Relaxed structures: HfTiSn2S8

In HfTiSn2S8, one Sn atom in 4 (site 2 of 2) was replaced by Sb or Bi. All runs used one cell of 24 atoms, in which the atoms and the lattice relaxed.

HfTiSn2S8 (P1), relaxed in PBE+D3(BJ) (VASP):
24
Lattice="-0.0007 7.1489 -0.0002 1.5716 3.5745 -6.1033 -11.8957 -1.786 0.1789" pbc="T T T"
S -1.743 3.575 -4.892
S -1.743 7.149 -4.893
S -4.742 5.362 -4.564
S -4.742 8.936 -4.564
S -7.774 3.576 -4.133
S -7.775 7.15 -4.133
Hf -9.456 1.788 -3.533
Hf -9.456 5.363 -3.533
Sn -3.695 3.575 -3.097
S 0.748 5.361 -3.123
Sn -3.696 7.149 -3.097
S 0.748 8.936 -3.123
S -2.533 1.788 -1.681
S -2.534 5.362 -1.681
S -5.546 0 -1.293
S -5.546 3.575 -1.293
S -8.551 1.789 -1.129
S -8.552 5.363 -1.13
Sn -10.251 0.001 -0.492
Sn -10.251 3.576 -0.492
Ti -4.369 1.788 -0.051
Ti -4.369 5.363 -0.051
S -0.053 3.574 -0.018
S -0.053 7.149 -0.019

Sb substituting for Sn (site 2 of 2) in HfTiSn2S8 (P1), 1 in 4, relaxed in PBE+D3(BJ) (VASP):
24
Lattice="0.0072 7.1495 0.0015 1.5599 3.5751 -6.1057 -11.94 -1.7992 0.1376" pbc="T T T"
S 1.508 3.569 -6.096
S 1.514 7.136 -6.095
S -1.789 3.551 -4.899
S -1.745 7.165 -4.9
S -4.76 5.358 -4.628
S -4.753 8.908 -4.615
S -7.814 3.55 -4.162
S -7.815 7.126 -4.168
Hf -9.498 1.764 -3.555
Hf -9.492 5.341 -3.554
Sb -3.67 3.559 -3.137
S 0.75 5.354 -3.104
Sn -3.666 7.116 -3.133
S 0.758 8.928 -3.094
S -2.559 1.757 -1.656
S -2.554 5.356 -1.643
S -5.584 0.015 -1.369
S -5.536 3.552 -1.369
S -8.588 1.768 -1.156
S -8.588 5.334 -1.155
Sn -10.287 -0.022 -0.511
Sn -10.299 3.551 -0.519
Ti -4.51 5.479 -0.162
Ti -4.338 1.902 -0.003

Sb substituting for Sn (site 2 of 2) in HfTiSn2S8 (P1), 1 in 4, relaxed in optB88-vdW (CP2K):
24
Lattice="0.0064 7.2881 0.0011 1.5839 3.6445 -6.2168 -12.0787 -1.8326 0.1524" pbc="T T T"
S 1.549 3.638 -6.195
S 1.552 7.273 -6.196
S -1.811 3.617 -5.024
S -1.75 7.294 -4.992
S -4.801 5.475 -4.72
S -4.799 9.062 -4.706
S -7.929 3.622 -4.21
S -7.933 7.265 -4.218
Hf -9.614 1.799 -3.621
Hf -9.611 5.447 -3.621
Sb -3.708 3.623 -3.184
S 0.786 5.456 -3.176
Sn -3.701 7.246 -3.18
S 0.795 9.102 -3.166
S -2.597 1.775 -1.656
S -2.597 5.471 -1.642
S -5.661 0.005 -1.376
S -5.599 3.616 -1.341
S -8.691 1.804 -1.2
S -8.692 5.437 -1.2
Sn -10.389 -0.021 -0.507
Sn -10.406 3.621 -0.519
Ti -4.593 5.613 -0.175
Ti -4.372 1.969 0.026

Bi substituting for Sn (site 2 of 2) in HfTiSn2S8 (P1), 1 in 4, relaxed in PBE+D3(BJ) (VASP):
24
Lattice="0.008 7.2092 0.0021 1.5703 3.6046 -6.1515 -11.8965 -1.8154 0.1695" pbc="T T T"
S 1.536 3.596 -6.144
S 1.535 7.196 -6.146
S -1.735 3.578 -5.002
S -1.694 7.224 -4.923
S -4.744 5.48 -4.71
S -4.738 8.889 -4.696
S -7.779 3.58 -4.158
S -7.788 7.181 -4.169
Hf -9.46 1.776 -3.554
Hf -9.46 5.384 -3.556
Bi -3.688 3.577 -3.153
Sn -3.623 7.166 -3.151
S 0.759 5.395 -3.121
S 0.767 9.004 -3.111
S -2.531 1.704 -1.615
S -2.527 5.455 -1.6
S -5.569 0.018 -1.383
S -5.569 3.578 -1.258
S -8.556 1.776 -1.142
S -8.558 5.38 -1.144
Sn -10.24 -0.024 -0.48
Sn -10.246 3.578 -0.49
Ti -4.504 5.562 -0.173
Ti -4.294 1.939 0.026

Bi substituting for Sn (site 2 of 2) in HfTiSn2S8 (P1), 1 in 4, relaxed in optB88-vdW (CP2K):
24
Lattice="0.0066 7.3403 0.0017 1.5978 3.6701 -6.2699 -12.0196 -1.846 0.1958" pbc="T T T"
S 1.575 3.662 -6.242
S 1.572 7.326 -6.243
S -1.754 3.643 -5.124
S -1.702 7.342 -5.033
S -4.776 5.577 -4.794
S -4.771 9.051 -4.782
S -7.878 3.65 -4.203
S -7.887 7.317 -4.21
Hf -9.558 1.816 -3.61
Hf -9.556 5.49 -3.607
Bi -3.701 3.639 -3.202
S 0.797 5.495 -3.196
Sn -3.656 7.291 -3.202
S 0.803 9.171 -3.188
S -2.568 1.728 -1.62
S -2.567 5.559 -1.607
S -5.639 0.001 -1.38
S -5.614 3.641 -1.259
S -8.643 1.813 -1.177
S -8.646 5.48 -1.177
Sn -10.333 -0.021 -0.465
Sn -10.341 3.645 -0.474
Ti -4.574 5.675 -0.172
Ti -4.345 1.992 0.04
